Relaxed structures: ScInGaN3

One point defect at a time was put into ScInGaN3: N vacancy (next to 3 In and 3 Sc); N interstitial. The perfect cell has 24 atoms. Its lattice was held, and the atoms relaxed.

A neutral N vacancy (next to 3 In and 3 Sc) in ScInGaN3 (P3m1), 24-atom cell, spin-polarized, relaxed in PBEsol (VASP):
{"group": "P3m1", "cell": {"a": 6.335, "c": 7.641}, "sites": [["Ga", "1b", "1/3", "2/3", 0.658], ["Ga", "3d", 0.3388, 0.1694, 0.6657], ["In", "1a", 0, 0, 0.9945], ["In", "3d", 0.0105, 0.5052, 0.0037], ["N", "1a", 0, 0, 0.5011], ["N", "1c", "2/3", "1/3", 0.8168], ["N", "3d", 0.0018, 0.5009, 0.5033], ["N", "3d", 0.1649, 0.3298, 0.8068], ["N", "3d", 0.3323, 0.1661, 0.177], ["Sc", "1c", "2/3", "1/3", 0.3407], ["Sc", "3d", 0.1611, 0.3223, 0.3473]]}

A neutral N interstitial in ScInGaN3 (P3m1), 24-atom cell, relaxed in PBEsol (VASP):
25
Lattice="6.3349 0 0 -3.1674 5.4862 0 0 0 7.6409" pbc="T T T"
In 1.706 2.741 0.027
In -3.105 5.382 0.027
N 4.81 0.873 1.304
N 0.066 3.627 1.304
N 3.22 3.627 1.335
N 1.663 0.869 1.389
Sc 0.052 1.798 2.598
Sc 3.221 1.805 2.566
Sc -1.537 4.537 2.566
Sc 1.642 4.538 2.578
N 4.733 2.754 3.7
N 1.623 2.724 3.831
N 0.069 5.446 3.823
N -3.131 5.462 3.831
Ga 4.726 0.855 4.948
Ga 0.039 3.709 4.948
Ga 1.76 0.813 4.95
Ga 3.219 3.627 5.02
N -0.429 2.077 5.943
N 3.267 1.783 6.149
N -1.494 4.509 6.149
N 1.663 4.526 6.181
N 0.656 1.45 6.374
In -1.562 2.731 7.637
In 0.048 5.458 7.562
